Relaxed structures: Ca2FeBiO6

In Ca2FeBiO6, every Fe atom was replaced by Co or Ru. Each began in the structure of Ca2FeBiO6, and the atoms and the lattice relaxed within its symmetry.

Ca2FeBiO6 (C2/m), spin-polarized, not the ground state, unstable to distortion according to a learned potential, relaxed in PBEsol (VASP) (doubtful):
{"group": "C2/m", "cell": {"a": 9.463, "b": 5.556, "c": 5.626, "beta": 122.93}, "sites": [["Bi", "2a", 0, 0, 0], ["Ca", "4i", 0.2431, 0, 0.7182], ["Fe", "2d", 0, 0.5, 0.5], ["O", "4i", 0.2233, 0.5, 0.8361], ["O", "8j", 0.0657, 0.2656, 0.3421]]}

Ca2FeBiO6 (C2/m), spin-polarized, not the ground state, unstable to distortion according to a learned potential, relaxed in LDA (SIESTA) (doubtful):
{"group": "C2/m", "cell": {"a": 9.321, "b": 5.462, "c": 5.624, "beta": 122.11}, "sites": [["Bi", "2a", 0, 0, 0], ["Ca", "4i", 0.2399, 0, 0.7158], ["Fe", "2d", 0, 0.5, 0.5], ["O", "4i", 0.2166, 0.5, 0.8355], ["O", "8j", 0.0709, 0.2658, 0.3516]]}

Ca2CoBiO6 (C2/m), unstable to distortion according to a learned potential, relaxed in PBEsol (VASP):
{"group": "C2/m", "cell": {"a": 9.354, "b": 5.482, "c": 5.572, "beta": 123.75}, "sites": [["Bi", "2a", 0, 0, 0], ["Ca", "4i", 0.2429, 0, 0.7217], ["Co", "2d", 0, 0.5, 0.5], ["O", "4i", 0.2305, 0.5, 0.8389], ["O", "8j", 0.0642, 0.2615, 0.3324]]}

Ca2CoBiO6 (C2/m), unstable to distortion according to a learned potential, relaxed in LDA (SIESTA):
{"group": "C2/m", "cell": {"a": 9.224, "b": 5.408, "c": 5.588, "beta": 122.58}, "sites": [["Bi", "2a", 0, 0, 0], ["Ca", "4i", 0.2388, 0, 0.7177], ["Co", "2d", 0, 0.5, 0.5], ["O", "4i", 0.2227, 0.5, 0.8378], ["O", "8j", 0.0697, 0.2632, 0.3442]]}

Ca2RuBiO6 (C2/m), spin-polarized, unstable to distortion according to a learned potential, relaxed in PBEsol (VASP):
{"group": "C2/m", "cell": {"a": 9.667, "b": 5.734, "c": 5.721, "beta": 122.9}, "sites": [["Bi", "2a", 0, 0, 0], ["Ca", "4i", 0.2451, 0, 0.713], ["O", "4i", 0.2198, 0.5, 0.8508], ["O", "8j", 0.0755, 0.2628, 0.3499], ["Ru", "2d", 0, 0.5, 0.5]]}

Ca2RuBiO6 (C2/m), spin-polarized, unstable to distortion according to a learned potential, relaxed in LDA (SIESTA) (doubtful):
{"group": "C2/m", "cell": {"a": 9.5, "b": 5.631, "c": 5.708, "beta": 122.11}, "sites": [["Bi", "2a", 0, 0, 0], ["Ca", "4i", 0.2421, 0, 0.7118], ["O", "4i", 0.2163, 0.5, 0.8508], ["O", "8j", 0.0799, 0.2607, 0.3553], ["Ru", "2d", 0, 0.5, 0.5]]}
